Sn3SSe5 (Cm)

The starting structure is that of SnSe2 (P-3m1), with 1/6 of the Se replaced by S in one ordered arrangement.

Method
r2SCAN+D3(BJ): meta-GGA DFT (our DFT code), gave the structure
HSE06: hybrid DFT (VASP), at the r2SCAN+D3(BJ) geometry

Computing times, on virtual CPUs of a shared Intel Xeon (Granite Rapids) server
Method | k-points | One run
r2SCAN+D3(BJ) (our DFT code) | 7×7×3 | 70 s on 8 CPUs
r2SCAN+D3(BJ) (VASP) | 7×7×3 | not given
r2SCAN+rVV10 (VASP) | 7×7×3 | not given
HSE06 (VASP) | 4×4×2 | not given
One run is the wall time to compute the 9-atom cell from scratch, at fixed geometry with those k-points, plus any analysis of its bands, orbitals and charges, which differs between methods.

The HSE06 k-mesh misses a band edge, which was reached by a step of 0.30 eV along the r2SCAN+D3(BJ) bands. The formation energy's elemental references include the S8 molecule. In r2SCAN+D3(BJ), the conduction edge lies off the points of symmetry and was only roughly located, which at times puts the electron mass 10% or more off.

Properties
Method | Band gap (eV) | Formation energy (eV/atom) | Volume per atom (Å³) | Harmonic-mean electron mass (m_e)
r2SCAN+D3(BJ) | 1.03 | −0.465 | 25.80 | 0.343
HSE06 | 1.42 | n/a | n/a | n/a

In r2SCAN+D3(BJ) the gap is nearly direct; the valence edge is mainly Se p; the conduction edge is mainly Se p and Sn s. PBE+D3(BJ) in our DFT code disagrees on the band gap, giving 0.46 eV. LDA in the program VASP disagrees on the band gap, giving 0.62 eV.

Experiment
The measured optical gap is 1.406 eV at 300 K (Lin et al., 2021; on samples of about this composition whose sites are disordered; an optical onset is not the band gap), while HSE06 gives 1.42 eV.

Stability
At 0 K, the machine-learned potential MACE-MPA-0+D3(BJ) finds no imaginary vibration in a supercell of 18 atoms.

Structure
data_Sn3SSe5
_symmetry_space_group_name_H-M 'Cm'
_symmetry_Int_Tables_number 8
_cell_length_a 14.034
_cell_length_b 3.799
_cell_length_c 9.034
_cell_angle_alpha 90
_cell_angle_beta 105.4
_cell_angle_gamma 90
loop_
_atom_site_label
_atom_site_fract_x
_atom_site_fract_y
_atom_site_fract_z
S1 0.6323 0 0.0343
Se1 0.3068 0 0.3549
Se2 0.3594 0 0.9719
Se3 0.9772 0 0.6949
Se4 0.0267 0 0.3076
Se5 0.6951 0 0.6391
Sn1 0.0007 0 0.0015
Sn2 0.6665 0 0.3302
Sn3 0.3353 0 0.6655